Tetragonal V7Ni from first principles

This crystal was derived from V7Co (I4/mmm) by replacing Co by Cu, then replacing Cu by Ni.

Method
We optimised the atoms and lattice with plane-wave r2SCAN in our DFT code, keeping the symmetry. For comparison we relaxed it with the hybrid HSE06 (our DFT code), PBEsol (our DFT code) and the machine-learned potential MACE-MPA-0.

Computing times, on virtual CPUs of a shared AMD EPYC server
Method | k-points | One run
r2SCAN (our DFT code) | 9×9×9 | 47 s on 1 CPU
PBEsol (our DFT code) | 9×9×9 | 32 s on 1 CPU
MVS (VASP) | 9×9×9 | not given
r2SCAN+rVV10 (our DFT code) | 9×9×9 | 31 s on 1 CPU
HSE06 (our DFT code) | 7×7×7 | 38 s on 6 CPUs
MACE-MPA-0 | n/a | under 1 s on 1 CPU
One run is the wall time to compute the 8-atom cell from scratch, at fixed geometry with those k-points, plus any analysis of its bands, orbitals and charges, which differs between methods.

The properties listed below are for a state with no moment on Ni. HSE06 tends to make a metal's bands too wide and its moments too large, so a GGA is often nearer to measurement. The density of states is a broadened average over interpolated bands, and can be 20% or more from the value at the Fermi level itself.

Structure
The crystal is tetragonal, I4/mmm (No. 139), with a = 4.162 Å, c = 11.836 Å. Its sites are V 2a (0, 0, 0), 4e (0, 0, 0.2458), 8g (0, 1/2, 0.1256); Ni 2b (0, 0, 1/2).

Properties
Property | r2SCAN | HSE06 | PBEsol | MACE-MPA-0
Formation energy (eV/atom) | −0.065 | −0.052 | −0.070 | −0.042
Volume per atom (Å³) | 12.82 | 12.63 | 12.56 | 13.04
Bulk modulus (GPa) | n/a | n/a | 205 | 197
Density of states at E_F (states/eV per atom) | 0.92 | 0.59 | 0.96 | n/a
Shear modulus (GPa) | n/a | n/a | 68 | 51
Debye temperature from elasticity (K) | n/a | n/a | 453 | 397
Highest phonon at Γ (cm⁻¹) | n/a | n/a | 313 | 263

It has no band gap in r2SCAN, and the states at the Fermi level are mainly V d. It has none in HSE06 either.

Stability
At 0 K, PBEsol finds no imaginary vibration at the zone centre.